As2OS2 (C2/m)

This crystal was modelled from Sb2OS2 (C2/m) by replacing Sb by As.

How was it computed?
VASP relaxed the cell in HSE06+D3, with PBE PAW potentials (O, S, As), a 520 eV cutoff, Gaussian smearing of 0.02 eV, 25% exact exchange screened at 0.2 1/Å, and energies, forces and stresses corrected to twice the k-points along each axis by r2SCAN's change. That geometry also served for G0W0@PBEsol (VASP). A copy was also relaxed with r2SCAN+D3(BJ) (VASP).

Computing times, on virtual CPUs of a shared Intel Xeon server
Method | k-points | One run
HSE06+D3 (VASP) | 4×4×2 | 6.2 min on 16 CPUs
r2SCAN+D3(BJ) (VASP) | 6×6×3 | 5.7 min on 1 CPU
r2SCAN+D4 (VASP) | 6×6×3 | 8.3 min on 1 CPU
OFR2 (VASP) | 6×6×3 | 5.9 min on 1 CPU
DD-PBE0 (VASP) | 4×4×2 | 2.9 min on 16 CPUs
G0W0@PBEsol (VASP) | 4×4×2 | 29 min on 16 CPUs
One run is the wall time to compute the 10-atom cell from scratch, at fixed geometry with those k-points, plus any analysis of its bands, orbitals and charges, which differs between methods. One run of DD-PBE0 (VASP) leaves out the run for its permittivity. Semilocal runs correct the energies, forces and stresses of HSE06+D3 (VASP) for a coarse k-mesh, and a single run's time leaves them out.

A machine-learned potential finds that this structure, once disturbed, distorts and gains at least 17 meV per atom. The G0W0@PBEsol gap is rough, as its basis and k-mesh aren't fully converged. The formation energy's elemental references include the S8 molecule. HSE06+D3 (VASP): In tests on layered crystals, this functional mostly had a layer's own lattice within 1%, but put the layers 2 to 3% too far apart. The HSE06+D3 k-mesh is coarse, which can put its gap about 0.05 eV off.

Where are the atoms?
{"space_group": "C2/m (No. 12)", "abc_angstrom": [10.586, 3.841, 9.656], "angles": [90, 102.34, 90], "sites": [["O", "4i", 0.2626, 0, 0.0677], ["S", "4i", 0.347, 0, 0.4215], ["S", "4i", 0.6072, 0, 0.2032], ["As", "4i", 0.1332, 0, 0.3809], ["As", "4i", 0.7964, 0, 0.1244]]}

What does the calculation predict?
Property | HSE06+D3 | G0W0@PBEsol | r2SCAN+D3(BJ)
Band gap (eV) | 2.21 | 2.03 | 1.64
Formation energy (eV/atom) | n/a | n/a | −0.490
Volume per atom (Å³) | 19.18 | n/a | 18.89
Harmonic-mean electron mass (m_e) | 0.468 | n/a | 0.439

What is known of its stability?
At 0 K, the machine-learned potential MACE-MPA-0+D3(BJ) finds it unstable, with imaginary vibration at the zone centre (down to 120i cm⁻¹).